Computed properties of Ti7Te (Fm-3m)

Ti7Te was modelled from Zr7Te (Fm-3m) by replacing Zr by Ti.

Method
r2SCAN: meta-GGA DFT (VASP), gave the structure
PBEsol: plane-wave DFT (VASP), relaxed for itself
RPA@r2SCAN: random-phase approximation (VASP), at the r2SCAN geometry
MACE-MPA-0: machine-learned potential, relaxed for itself

Computing times, on virtual CPUs of a shared Intel Xeon server
Method | k-points | One run
r2SCAN (VASP) | 7×7×7 | not given
PBEsol (VASP) | 7×7×7 | not given
RPA@r2SCAN (VASP) | n/a | not given
MACE-MPA-0 | n/a | under 1 s on 1 CPU
PBEsol+DMFT (w2dynamics) | 10×10×10 | 12 min on 8 CPUs
One run is the wall time to compute the 8-atom cell from scratch, at fixed geometry with those k-points, plus any analysis of its bands, orbitals and charges, which differs between methods. The RPA's time for a cell covers about twenty starts of its program, on the primitive cell and several k-meshes, which count as one run. DMFT's k-points and times are for primitive cells, which can have fewer atoms, and one run covers its bands and all the iterations of its loop.

The RPA's numerical error is about 5 meV per atom in a crystal with a clear gap and 15 in one without, or at times three times that, so it doesn't resolve smaller differences. The density of states is a broadened average over interpolated bands, and can be 20% or more from the value at the Fermi level itself.

Structure
{"space_group": "Fm-3m (No. 225)", "abc_angstrom": [8.235, 8.235, 8.235], "angles": [90, 90, 90], "sites": [["Ti", "4a", 0, 0, 0], ["Ti", "24d", 0, 0.25, 0.25], ["Te", "4b", 0, 0, 0.5]]}

Stability
At 0 K, PBEsol finds no imaginary vibration at the zone centre, though MACE-MPA-0 finds it unstable, with imaginary vibration at the zone centre (down to 45i cm⁻¹).

Properties
Formation energy (eV/atom): r2SCAN gives −0.139, PBEsol gives −0.162, RPA@r2SCAN gives −0.133, MACE-MPA-0 gives −0.131
Volume per atom (Å³): r2SCAN gives 17.45, PBEsol gives 16.78, MACE-MPA-0 gives 17.28
Bulk modulus (GPa): r2SCAN gives 117, PBEsol gives 122, MACE-MPA-0 gives 117
Density of states at E_F (states/eV per atom): r2SCAN gives 1.31, PBEsol gives 1.36
Shear modulus (GPa): r2SCAN gives 40, PBEsol gives 41, MACE-MPA-0 gives 31
Highest phonon at Γ (cm⁻¹): PBEsol gives 274, MACE-MPA-0 gives 158

It has no band gap in r2SCAN, and the states at the Fermi level are mainly Ti d. Dynamical mean-field theory (PBEsol+DMFT in w2dynamics; U = 3.7 eV and J = 0.57 eV on Ti d; a static U of 2 eV on Te p) describes the paramagnet at 600 K. Such results depend on U and J, and some true Mott insulators stay metals. The paramagnet is a Fermi liquid. It has a mass enhancement of 1.2 and no large unscreened d moment.